Crystal record: Li6VMn2F18 (P321)

The starting structure is that of Li2MnF6 (P321), with the Mn on one of its sites replaced by V.

VASP relaxed the atoms and the lattice in PBE+U, with PBE PAW potentials (Li_sv, F, V_pv, Mn_pv), a 520 eV cutoff, Gaussian smearing of 0.05 eV, U = 3.25 eV on V d, U = 3.9 eV on Mn d and 3×3×5 k-points along the computed cell's own vectors. r2SCAN was run once at that geometry, with no U, from the same starting spins. The spins are collinear and spin–orbit coupling is left out, so no moment has an orbital part. An atom's moment is the part within a sphere round it, so the atoms' moments needn't add up to the cell's. In a test, such moments on V to Ni lay typically 0.2 to 0.4 μB from measured ordered moments. In a test, a search of spin orders like the one below ended with antiparallel spins for three in four known antiferromagnets, and with parallel ones for seven in eight ferromagnets.

Computing times, on virtual CPUs of a shared Intel Xeon server
Method | k-points | Work | Runs | Total CPU time
PBE+U (VASP) | 3×3×5 | 1 cell of 27 atoms, relaxed | 4 | 2.8 h
r2SCAN (VASP) | 3×3×5 | 1 cell of 27 atoms, fixed geometry | 1 | 84 min
A total includes any relaxation, mostly from another method's geometry, and further runs for band edges, spin states, other properties or references, whose cells and meshes can differ.

The PBE+U formation energy is against the pure elements, each relaxed by the same method but with no U on V or Mn. It includes the fitted corrections of Wang et al. (2021) that the Materials Project uses: −0.462 eV for each F, −1.700 eV for each V and −1.668 eV for each Mn. In a test on known compounds, such values lay typically 0.05 eV per atom from measured enthalpies, and over 0.18 in one case of ten. It doesn't show whether the crystal is stable against other compounds.

The crystal is trigonal, P321 (No. 150), with a = 8.579 Å, c = 4.665 Å. These and the sites are of the conventional cell, and the computed one has 27 atoms.

Element | Site | Position | Spin moment in PBE+U (μB) | Spin moment in r2SCAN (μB)
Li | 3e | 0, 0.6323, 0 | 0.00 | 0.00
Li | 3f | 0, 0.3023, 1/2 | 0.00 | 0.00
F | 6g | 0.2117, 0.1122, 0.2204 | 0.00 | 0.00
F | 6g | 0.2363, 0.4613, 0.2887 | 0.00 | 0.02
F | 6g | 0.5508, 0.1284, 0.2670 | 0.00 | 0.02
V | 1a | 0, 0, 0 | 0.98 | 0.97
Mn | 2d | 2/3, 1/3, 0.4889 | 2.97 | 2.82

Net spin moment of the 27-atom cell: PBE+U gives 7.00 μB, r2SCAN gives 7.00 μB
Formation energy: PBE+U gives −2.977 eV/atom
Volume: PBE+U gives 11.01 Å³ per atom

In PBE+U the state given has parallel spins, and a gap at the computed k-points. Its spins started with sizes of 3 μB on V and 5 μB on Mn. The crystal was first relaxed from a start with parallel spins, and two other patterns of signs were then tried at that geometry. The first state is the one given. The nearest other had antiparallel spins that don't cancel, with a net moment of 5.00 μB for this cell, and lay within 1 meV per atom of Mn or V of it, above or below. So small a difference leaves the true order open. The relaxation kept the symmetry of the atoms and their starting spins. Any distortions of under 0.02 Å were then averaged out.